CrFeCoCu (F-43m)

CrFeCoCu was built from CrFeCoZn (F-43m; itself made from Fe2CoGa by substitution) by replacing Zn by Cu.

We optimised the atoms and lattice with plane-wave PBEsol in GPAW, keeping the symmetry. We then ran r2SCAN (GPAW) on the result. For comparison we relaxed it with the machine-learned potential PET-OMat-S and LDA (Quantum ESPRESSO).

Computing times, on virtual CPUs of a shared Intel Xeon server
Method | k-points | One run
PBEsol (GPAW) | 12×12×12 | 76 s on 6 CPUs
LDA (Quantum ESPRESSO) | 12×12×12 | not given
r2SCAN (GPAW) | 12×12×12 | 5.3 min on 6 CPUs
PET-OMat-S | n/a | under 1 s on 1 CPU
One run is the wall time to compute the 4-atom cell from scratch, at fixed geometry with those k-points, plus any analysis of its bands, orbitals and charges, which differs between methods.

A machine-learned potential finds that this structure, once disturbed, distorts and gains at least 135 meV per atom. The Fermi velocity is from interpolated bands, which at times puts it 10 to 20% too low. The density of states is a broadened average over interpolated bands, and can be 20% or more from the value at the Fermi level itself. The spins were started parallel, and another order may lie lower.

Property | Method and value
Formation energy (eV/atom) | PBEsol gives 0.337, PET-OMat-S gives 0.283
Spin moment per atom (μB) | PBEsol gives 1.47, r2SCAN gives 1.87, LDA gives 0.80
Volume per atom (Å³) | PBEsol gives 11.45, PET-OMat-S gives 12.20
Density of states at E_F (states/eV per atom) | PBEsol gives 1.66, r2SCAN gives 1.11, LDA gives 1.25
Mean Fermi velocity (10⁵ m/s) | PBEsol gives 1.0, r2SCAN gives 1.6, LDA gives 1.9

It has no band gap in PBEsol, and the states at the Fermi level are mainly Cr d and Fe d. In Quantum ESPRESSO, PBEsol converged to another spin state.

At 0 K, PET-OMat-S finds it unstable against strain. In PBEsol it is unstable against its elements.

The crystal is cubic (F-43m). Its primitive cell in POSCAR format:
CrFeCoCu
1.0
0 2.8398 2.8398
2.8398 0 2.8398
2.8398 2.8398 0
Cr Fe Co Cu
1 1 1 1
Direct
0.75 0.75 0.75
0.25 0.25 0.25
0 0 0
0.5 0.5 0.5